Relaxed structures: InGaPAs

In InGaPAs, one In atom in 8 (next to 3 As and 1 P) was replaced by Cd, Er or Hg. All runs used one cell of 32 atoms, in which the atoms and the lattice relaxed.

InGaPAs (P3m1), relaxed in PBEsol (VASP):
{"group": "P3m1", "cell": {"a": 4.064, "c": 13.437}, "sites": [["As", "1c", "2/3", "1/3", 0.0628], ["As", "1c", "2/3", "1/3", 0.5654], ["Ga", "1b", "1/3", "2/3", 0.003], ["Ga", "1c", "2/3", "1/3", 0.2463], ["In", "1b", "1/3", "2/3", 0.4884], ["In", "1c", "2/3", "1/3", 0.76], ["P", "1b", "1/3", "2/3", 0.2988], ["P", "1b", "1/3", "2/3", 0.8273]]}

Cd substituting for In (next to 3 As and 1 P) in InGaPAs (P3m1), 1 in 8, relaxed in PBEsol (VASP):
{"group": "P3m1", "cell": {"a": 8.079, "c": 13.521}, "sites": [["As", "1c", "2/3", "1/3", 0.4354], ["As", "1c", "2/3", "1/3", 0.9349], ["As", "3d", 0.1621, 0.3243, 0.4322], ["As", "3d", 0.1673, 0.3346, 0.9373], ["Cd", "1a", 0, 0, 0.5232], ["Ga", "1a", 0, 0, 0.9964], ["Ga", "1c", "2/3", "1/3", 0.7517], ["Ga", "3d", 0.1662, 0.3324, 0.755], ["Ga", "3d", 0.5005, 0.001, 0.9971], ["In", "1c", "2/3", "1/3", 0.2417], ["In", "3d", 0.0057, 0.5029, 0.511], ["In", "3d", 0.1671, 0.3342, 0.2396], ["P", "1a", 0, 0, 0.1709], ["P", "1a", 0, 0, 0.7061], ["P", "3d", 0.0012, 0.5006, 0.7], ["P", "3d", 0.5006, 0.0013, 0.1715]]}

Hg substituting for In (next to 3 As and 1 P) in InGaPAs (P3m1), 1 in 8, relaxed in PBEsol (VASP):
{"group": "P3m1", "cell": {"a": 8.079, "c": 13.527}, "sites": [["As", "1c", "2/3", "1/3", 0.4352], ["As", "1c", "2/3", "1/3", 0.9348], ["As", "3d", 0.1618, 0.3235, 0.4321], ["As", "3d", 0.1674, 0.3348, 0.9372], ["Ga", "1a", 0, 0, 0.996], ["Ga", "1c", "2/3", "1/3", 0.7518], ["Ga", "3d", 0.167, 0.334, 0.7551], ["Ga", "3d", 0.5006, 0.0011, 0.9971], ["Hg", "1a", 0, 0, 0.5272], ["In", "1c", "2/3", "1/3", 0.2415], ["In", "3d", 0.0053, 0.5026, 0.5107], ["In", "3d", 0.1669, 0.3339, 0.2392], ["P", "1a", 0, 0, 0.1704], ["P", "1a", 0, 0, 0.7076], ["P", "3d", 0.001, 0.5005, 0.6996], ["P", "3d", 0.5006, 0.0013, 0.1714]]}
